Computed properties of CuGaSnSe4 (Imma)

CuGaSnSe4 was modelled from CuAlSnSe4 (Imma) by replacing Al by Ga.

The geometry is from r2SCAN (VASP, 500 eV cutoff) under symmetry constraints. Single-point runs followed with the hybrid HSE06 (VASP). Values from PBEsol (VASP) and the machine-learned potential PET-OMat-S follow a separate relaxation.

Computing times, on virtual CPUs of a shared Intel Xeon server
Method | k-points | One run
r2SCAN (VASP) | 6×6×6 | 6.1 min on 16 CPUs
PBEsol (VASP) | 6×6×6 | 2.8 min on 8 CPUs
HSE06 (VASP) | 3×3×3 | 16 min on 16 CPUs
PET-OMat-S | n/a | under 1 s on 1 CPU
One run is the wall time to compute the 14-atom cell from scratch, at fixed geometry with those k-points, plus any analysis of its bands, orbitals and charges, which differs between methods.

Optical values are for the mean permittivity over polarisations, from direct transitions, broadened by 0.1 eV or more, and lack excitons, local fields and phonons. They have a k-mesh of their own (8×8×8), which can leave them a few per cent off. The onset of absorption is not the band gap. In tests on known crystals, it was typically 23% too low in PBEsol and 8% too low in r2SCAN. In tests on known crystals, the index and extinction at 193 nm were typically 0.1 off, and at times 0.6. A method whose gap is too narrow can find absorption in a crystal that is really transparent at that wavelength. The density of states is a broadened average over interpolated bands, and can be 20% or more from the value at the Fermi level itself.

Band gap (eV): r2SCAN gives 0.28, HSE06 gives 0.71, PBEsol gives 0.00
Formation energy (eV/atom): r2SCAN gives −0.442, PBEsol gives −0.363, PET-OMat-S gives −0.349
Volume per atom (Å³): r2SCAN gives 22.66, PBEsol gives 22.28, PET-OMat-S gives 23.39
Onset of strong absorption (10 per μm), in eV: r2SCAN gives 1.32
Reflectance at 589 nm (%): r2SCAN gives 31.2, PBEsol gives 34.6
Refractive index at 589 nm: r2SCAN gives 3.37, PBEsol gives 3.64
Extinction coefficient at 193 nm: r2SCAN gives 2.33, PBEsol gives 2.21
Bulk modulus (GPa): PET-OMat-S gives 59
Density of states within 0.4 eV of E_F (states/eV per atom): PBEsol gives 0.26

At 0 K, PET-OMat-S finds no imaginary vibration at the zone centre.

{"space_group": "Imma (No. 74)", "abc_angstrom": [7.598, 7.696, 10.851], "angles": [90, 90, 90], "sites": [["Ga", "4c", 0.25, 0.25, 0.25], ["Cu", "4e", 0, 0.25, 0.6352], ["Se", "8h", 0, 0.0174, 0.2481], ["Se", "8i", 0.251, 0.25, 0.0066], ["Sn", "4a", 0, 0, 0]]}